Relaxed structures: MoReS2Te2

Biaxial strain was applied to MoReS2Te2 in the (001) plane. Positive strain is tensile. The atoms and the rest of the lattice relaxed, so that the only stress is the imposed one.

MoReS2Te2 (Imm2), -1% biaxial strain in the (001) plane, relaxed in PBEsol (VASP):
{"group": "Imm2", "cell": {"a": 6.882, "b": 7.159, "c": 10.287}, "sites": [["Mo", "4d", 0, 0.1928, 0.0947], ["Re", "4c", 0.1972, 0, 0.9028], ["S", "4c", 0.2299, 0.5, 0.6257], ["S", "4d", 0, 0.2621, 0.8723], ["Te", "4c", 0.2463, 0, 0.6358], ["Te", "4d", 0, 0.2516, 0.3686]]}

MoReS2Te2 (Imm2), +1% biaxial strain in the (001) plane, relaxed in PBEsol (VASP):
{"group": "Imm2", "cell": {"a": 7.021, "b": 7.304, "c": 10.052}, "sites": [["Mo", "4d", 0, 0.3092, 0.0961], ["Re", "4c", 0.1956, 0.5, 0.9019], ["S", "4c", 0.2365, 0, 0.6302], ["S", "4d", 0, 0.2452, 0.8678], ["Te", "4c", 0.2448, 0, 0.1293], ["Te", "4d", 0, 0.2401, 0.3746]]}

MoReS2Te2 (Imm2), +2% biaxial strain in the (001) plane, relaxed in PBEsol (VASP):
{"group": "Imm2", "cell": {"a": 7.09, "b": 7.376, "c": 9.895}, "sites": [["Mo", "4d", 0, 0.3103, 0.097], ["Re", "4c", 0.1948, 0.5, 0.9013], ["S", "4c", 0.2399, 0, 0.6333], ["S", "4d", 0, 0.249, 0.8648], ["Te", "4c", 0.2396, 0, 0.125], ["Te", "4d", 0, 0.2359, 0.3785]]}

MoReS2Te2 (Imm2), +2% biaxial strain in the (001) plane, other dimensions held, relaxed in PBEsol (VASP):
{"group": "Imm2", "cell": {"a": 7.09, "b": 7.376, "c": 10.185}, "sites": [["Mo", "4d", 0, 0.19, 0.0954], ["Re", "4c", 0.1949, 0, 0.9023], ["S", "4c", 0.2391, 0.5, 0.628], ["S", "4d", 0, 0.252, 0.8697], ["Te", "4c", 0.2431, 0.5, 0.1315], ["Te", "4d", 0, 0.2621, 0.3731]]}
